Trigonal YbGd2In3 from first principles

This crystal was derived from YbIn (Pm-3m) by replacing 66.7% of the Yb by Gd in an ordered pattern.

How was it computed?
PBEsol: plane-wave DFT (our DFT code), gave the structure
HSE06: hybrid DFT (our DFT code), at the PBEsol geometry

Computing times, on virtual CPUs of a shared AMD EPYC server
Method | k-points | One run
PBEsol (our DFT code) | 8×8×5 | 2.1 min on 1 CPU
mBEEF (VASP) | 8×8×5 | not given
r2SCAN (VASP) | 8×8×5 | not given
HSE06 (our DFT code) | 7×7×4 | 5.7 min on 8 CPUs
HSE03 (our DFT code) | 7×7×4 | 3.3 min on 8 CPUs
One run is the wall time to compute the 6-atom cell from scratch, at fixed geometry with those k-points, plus any analysis of its bands, orbitals and charges, which differs between methods.

A machine-learned potential finds that this structure, once disturbed, distorts and gains at least 12 meV per atom. PBEsol: Without U the 4f levels lie too near the Fermi level. HSE06: An open 4f shell can settle in one of several states, which need not be the lowest. HSE06 tends to make a metal's bands too wide and its moments too large, so a GGA is often nearer to measurement. The density of states is a broadened average over interpolated bands, and can be 20% or more from the value at the Fermi level itself. Bulk YbGd2In3 was computed with parallel spins. At its relaxed geometry under PBEsol, the lower of two antiparallel starts ends within 15 meV per magnetic atom, so the true order is left open.

What does the calculation predict?
Method | Formation energy (eV/atom) | Spin moment per atom (μB) | Volume per atom (Å³) | Density of states within 0.4 eV of E_F (states/eV per atom)
PBEsol | −0.531 | 2.40 | 26.08 | 2.60
HSE06 | n/a | 2.45 | n/a | 0.44

It has no band gap in PBEsol. It has none in HSE06 or HSE03 either. In VASP, PBEsol gives a density of states within 0.4 eV of E_F of 1.29 states/eV per atom.

What is known of its stability?
At 0 K, the machine-learned potential PET-OMat-S finds almost no stiffness against one strain.

Where are the atoms?
{"space_group": "P-3m1 (No. 164)", "abc_angstrom": [5.28, 5.28, 6.481], "angles": [90, 90, 120], "sites": [["In", "2d", 0.6667, 0.3333, 0.3322], ["In", "1a", 0, 0, 0], ["Gd", "2d", 0.3333, 0.6667, 0.171], ["Yb", "1b", 0, 0, 0.5]]}